BaPb5Sr2Ta4O18 (P-6)

This crystal was modelled from Ba3SrTa2O9 (P63/m) by replacing 83.3% of the Ba by Pb in an ordered pattern.

Our DFT code relaxed the cell in HSE06, with our DFT code's soft PAW datasets, plane waves to 420 eV, Gaussian smearing of 0.02 eV, and energies, forces and stresses corrected to twice the k-points along each axis by r2SCAN's change. A copy was also relaxed with r2SCAN (our DFT code) and the machine-learned potential SevenNet-0.

Computing times, on virtual CPUs of a shared AMD EPYC server
Method | k-points | One run
HSE06 (our DFT code) | 3×3×1 | 2.7 min on 2 CPUs
r2SCAN (our DFT code) | 4×4×1 | 70 s on 2 CPUs
r2SCAN+rVV10 (our DFT code) | 4×4×1 | 54 s on 2 CPUs
TASK (VASP) | 4×4×1 | not given
SevenNet-0 | n/a | under 1 s on 1 CPU
One run is the wall time to compute the 30-atom cell from scratch, at fixed geometry with those k-points, plus any analysis of its bands, orbitals and charges, which differs between methods. Semilocal runs correct the energies, forces and stresses of HSE06 (our DFT code) for a coarse k-mesh, and a single run's time leaves them out.

Spin-orbit coupling is left out of the properties listed below, though the crystal holds Pb. The HSE06 k-mesh is coarse, which can put its gap about 0.05 eV off.

data_BaPb5Sr2Ta4O18
_symmetry_space_group_name_H-M 'P-6'
_symmetry_Int_Tables_number 174
_cell_length_a 5.941
_cell_length_b 5.941
_cell_length_c 15.827
_cell_angle_alpha 90
_cell_angle_beta 90
_cell_angle_gamma 120
loop_
_atom_site_label
_atom_site_fract_x
_atom_site_fract_y
_atom_site_fract_z
O1 0.4718 0.0382 0
O2 0.0452 0.5964 0.5
O3 0.0871 0.3543 0.353
O4 0.351 0.2562 0.1471
Sr1 0 0 0.2511
Ba1 0 0 0
Pb1 0 0 0.5
Pb2 0.3333 0.6667 0.1122
Pb3 0.6667 0.3333 0.3886
Ta1 0.3333 0.6667 0.404
Ta2 0.6667 0.3333 0.0963

Property | HSE06 | r2SCAN | SevenNet-0
Band gap (eV) | 3.59 | 2.95 | n/a
Formation energy (eV/atom) | −2.363 | −2.546 | −2.388
Volume per atom (Å³) | 16.12 | 16.09 | 16.66
Bulk modulus (GPa) | n/a | n/a | 81
Harmonic-mean electron mass (m_e) | n/a | 1.163 | n/a
Harmonic-mean hole mass (m_e) | n/a | 1.21 | n/a

In HSE06 the gap is indirect.

At 0 K, HSE06 finds a vibration that is very soft or unstable. Its HSE06 energy of mixing from Ba3SrTa2O9 and Pb3SrTa2O9 in the P63/m structure is −6 meV/atom.